Relaxed structures: In3GaTe4

Biaxial strain was applied to In3GaTe4 in the (001) plane. Positive strain is tensile. The atoms and the rest of the lattice relaxed, so that the only stress is the imposed one.

In3GaTe4 (I422), +1.5% biaxial strain in the (001) plane, relaxed in PBE (GPAW):
{"group": "I422", "cell": {"a": 8.578, "c": 7.124}, "sites": [["Ga", "2b", 0, 0, 0.5], ["In", "2a", 0, 0, 0], ["In", "4c", 0, 0.5, 0], ["Te", "8j", 0.1836, 0.3164, 0.25]]}

In3GaTe4 (I422), +3% biaxial strain in the (001) plane, relaxed in PBE (GPAW):
{"group": "I422", "cell": {"a": 8.705, "c": 7.08}, "sites": [["Ga", "2a", 0, 0, 0], ["In", "2b", 0, 0, 0.5], ["In", "4c", 0, 0.5, 0], ["Te", "8j", 0.1817, 0.3183, 0.75]]}

In3GaTe4 (I422), +4.5% biaxial strain in the (001) plane, relaxed in PBE (GPAW):
{"group": "I422", "cell": {"a": 8.832, "c": 7.038}, "sites": [["Ga", "2a", 0, 0, 0], ["In", "2b", 0, 0, 0.5], ["In", "4c", 0, 0.5, 0], ["Te", "8j", 0.1799, 0.3201, 0.75]]}

In3GaTe4 (I422), +4.5% biaxial strain in the (001) plane, other dimensions held, relaxed in PBE (GPAW):
{"group": "I422", "cell": {"a": 8.832, "c": 7.172}, "sites": [["Ga", "2a", 0, 0, 0], ["In", "2b", 0, 0, 0.5], ["In", "4c", 0, 0.5, 0], ["Te", "8j", 0.1784, 0.3216, 0.75]]}
